Relaxed structures: CaRhFeP2

In CaRhFeP2, a fraction x of the P atoms was replaced by As. Every composition used one cell of 10 atoms with 4 of these sites, and the atoms and the lattice relaxed.

CaRhFeP2 (F222), relaxed in PBEsol (GPAW):
{"group": "F222", "cell": {"a": 5.512, "b": 5.513, "c": 9.687}, "sites": [["Ca", "4a", 0, 0, 0], ["Fe", "4d", 0.25, 0.25, 0.75], ["P", "8g", 0, 0, 0.3747], ["Rh", "4c", 0.25, 0.25, 0.25]]}

CaRhFeP2 (F222), relaxed in MS1 (VASP):
{"group": "F222", "cell": {"a": 5.534, "b": 5.542, "c": 9.716}, "sites": [["Ca", "4a", 0, 0, 0], ["Fe", "4d", 0.25, 0.25, 0.75], ["P", "8g", 0, 0, 0.3745], ["Rh", "4c", 0.25, 0.25, 0.25]]}

Ca2Rh2Fe2AsP3 (C2), relaxed in r2SCAN (VASP):
{"group": "C2", "cell": {"a": 5.554, "b": 10.102, "c": 5.559, "beta": 90.19}, "sites": [["As", "2a", 0, 0.6205, 0], ["Ca", "2a", 0, 0.999, 0], ["Ca", "2b", 0, 0.4986, 0.5], ["Fe", "4c", 0.247, 0.2529, 0.2538], ["P", "2a", 0, 0.3639, 0], ["P", "2b", 0, 0.1341, 0.5], ["P", "2b", 0, 0.8705, 0.5], ["Rh", "4c", 0.2484, 0.2538, 0.7459]]}

CaRhFeAsP (C2), relaxed in PBEsol (GPAW):
{"group": "C2", "cell": {"a": 5.584, "b": 10.138, "c": 3.932, "beta": 134.73}, "sites": [["As", "2a", 0, 0.378, 0], ["Ca", "2a", 0, 0.0024, 0], ["Fe", "2b", 0, 0.7442, 0.5], ["P", "2a", 0, 0.6332, 0], ["Rh", "2b", 0, 0.2422, 0.5]]}

CaRhFeAsP (C2), relaxed in r2SCAN (VASP) (doubtful: it relaxed to a cell whose proportions differ from the given one's by over 8%):
{"group": "C2", "cell": {"a": 5.52, "b": 11.071, "c": 3.883, "beta": 134.67}, "sites": [["As", "2a", 0, 0.3673, 0], ["Ca", "2a", 0, 0.0045, 0], ["Fe", "2b", 0, 0.7439, 0.5], ["P", "2a", 0, 0.6424, 0], ["Rh", "2b", 0, 0.242, 0.5]]}

CaRhFeAsP (C2), relaxed in MS1 (VASP):
{"group": "C2", "cell": {"a": 5.605, "b": 10.221, "c": 3.958, "beta": 134.87}, "sites": [["As", "2a", 0, 0.3748, 0], ["Ca", "2a", 0, 0.0026, 0], ["Fe", "2b", 0, 0.7445, 0.5], ["P", "2a", 0, 0.634, 0], ["Rh", "2b", 0, 0.2441, 0.5]]}

Ca2Rh2Fe2As3P (C2), relaxed in r2SCAN (VASP) (doubtful: it relaxed to a cell whose proportions differ from the given one's by over 8%):
{"group": "C2", "cell": {"a": 5.58, "b": 11.085, "c": 5.586, "beta": 90.35}, "sites": [["As", "2a", 0, 0.6315, 0], ["As", "2b", 0, 0.1356, 0.5], ["As", "2b", 0, 0.8692, 0.5], ["Ca", "2a", 0, 0.9984, 0], ["Ca", "2b", 0, 0.4974, 0.5], ["Fe", "4c", 0.2469, 0.253, 0.2462], ["P", "2a", 0, 0.3535, 0], ["Rh", "4c", 0.2487, 0.2542, 0.7535]]}

CaRhFeAs2 (F222), relaxed in PBEsol (GPAW):
{"group": "F222", "cell": {"a": 5.673, "b": 5.674, "c": 10.517}, "sites": [["As", "8g", 0, 0, 0.3715], ["Ca", "4a", 0, 0, 0], ["Fe", "4d", 0.25, 0.25, 0.75], ["Rh", "4c", 0.25, 0.25, 0.25]]}

CaRhFeAs2 (F222), relaxed in r2SCAN (VASP):
{"group": "F222", "cell": {"a": 5.634, "b": 5.638, "c": 11.111}, "sites": [["As", "8g", 0, 0, 0.3657], ["Ca", "4a", 0, 0, 0], ["Fe", "4d", 0.25, 0.25, 0.75], ["Rh", "4c", 0.25, 0.25, 0.25]]}
